Relaxed structures: HfTiAg2

In HfTiAg2, every Ag atom was replaced by Li or Au. Each began in the structure of HfTiAg2, and the atoms and the lattice relaxed within its symmetry.

HfTiAg2 (P4mm), relaxed in r2SCAN-L (VASP):
{"group": "P4mm", "cell": {"a": 3.347, "c": 6.523}, "sites": [["Ag", "1a", 0, 0, 0.4978], ["Ag", "1b", 0.5, 0.5, 0.74], ["Hf", "1a", 0, 0, 0.999], ["Ti", "1b", 0.5, 0.5, 0.2661]]}

HfTiAg2 (P4mm), relaxed in TPSS (VASP):
{"group": "P4mm", "cell": {"a": 3.339, "c": 6.442}, "sites": [["Ag", "1a", 0, 0, 0.4982], ["Ag", "1b", 0.5, 0.5, 0.7398], ["Hf", "1a", 0, 0, 0.9977], ["Ti", "1b", 0.5, 0.5, 0.2672]]}

HfTiAg2 (P4mm), relaxed in WC (SIESTA):
{"group": "P4mm", "cell": {"a": 3.319, "c": 6.434}, "sites": [["Ag", "1a", 0, 0, 0.4971], ["Ag", "1b", 0.5, 0.5, 0.7403], ["Hf", "1a", 0, 0, 0.9986], ["Ti", "1b", 0.5, 0.5, 0.2669]]}

HfTiLi2 (P4mm), relaxed in PBEsol (our DFT code):
{"group": "P4mm", "cell": {"a": 2.975, "c": 8.705}, "sites": [["Hf", "1a", 0, 0, 0.0209], ["Li", "1a", 0, 0, 0.4992], ["Li", "1b", 0.5, 0.5, 0.7407], ["Ti", "1b", 0.5, 0.5, 0.242]]}

HfTiLi2 (P4mm), relaxed in WC (SIESTA):
{"group": "P4mm", "cell": {"a": 2.968, "c": 8.761}, "sites": [["Hf", "1a", 0, 0, 0.0214], ["Li", "1a", 0, 0, 0.4979], ["Li", "1b", 0.5, 0.5, 0.7407], ["Ti", "1b", 0.5, 0.5, 0.2428]]}

HfTiAu2 (P4mm), relaxed in PBEsol (our DFT code):
{"group": "P4mm", "cell": {"a": 3.392, "c": 6.136}, "sites": [["Au", "1a", 0, 0, 0.4869], ["Au", "1b", 0.5, 0.5, 0.7509], ["Hf", "1a", 0, 0, 0.9903], ["Ti", "1b", 0.5, 0.5, 0.2747]]}

HfTiAu2 (P4mm), relaxed in r2SCAN-L (VASP):
{"group": "P4mm", "cell": {"a": 3.423, "c": 6.24}, "sites": [["Au", "1a", 0, 0, 0.4856], ["Au", "1b", 0.5, 0.5, 0.7534], ["Hf", "1a", 0, 0, 0.991], ["Ti", "1b", 0.5, 0.5, 0.273]]}

HfTiAu2 (P4mm), relaxed in TPSS (VASP):
{"group": "P4mm", "cell": {"a": 3.407, "c": 6.193}, "sites": [["Au", "1a", 0, 0, 0.487], ["Au", "1b", 0.5, 0.5, 0.7518], ["Hf", "1a", 0, 0, 0.9908], ["Ti", "1b", 0.5, 0.5, 0.2733]]}

HfTiAu2 (P4mm), relaxed in WC (SIESTA):
{"group": "P4mm", "cell": {"a": 3.385, "c": 6.187}, "sites": [["Au", "1a", 0, 0, 0.486], ["Au", "1b", 0.5, 0.5, 0.7524], ["Hf", "1a", 0, 0, 0.9917], ["Ti", "1b", 0.5, 0.5, 0.2728]]}

HfTiLi2 (P4mm), held on the lattice of HfTiAg2, relaxed in r2SCAN (our DFT code):
{"group": "P4mm", "cell": {"a": 3.345, "c": 6.468}, "sites": [["Hf", "1a", 0, 0, 0.0049], ["Li", "1a", 0, 0, 0.5163], ["Li", "1b", 0.5, 0.5, 0.7205], ["Ti", "1b", 0.5, 0.5, 0.2611]]}

HfTiLi2 (P4mm), held on the lattice of HfTiAg2, relaxed in PBEsol (our DFT code):
{"group": "P4mm", "cell": {"a": 3.323, "c": 6.385}, "sites": [["Hf", "1a", 0, 0, 0.0053], ["Li", "1a", 0, 0, 0.5157], ["Li", "1b", 0.5, 0.5, 0.7209], ["Ti", "1b", 0.5, 0.5, 0.261]]}

HfTiLi2 (P4mm), held on the lattice of HfTiAg2, relaxed in WC (SIESTA):
{"group": "P4mm", "cell": {"a": 3.319, "c": 6.434}, "sites": [["Hf", "1a", 0, 0, 0.006], ["Li", "1a", 0, 0, 0.5151], ["Li", "1b", 0.5, 0.5, 0.722], ["Ti", "1b", 0.5, 0.5, 0.2598]]}
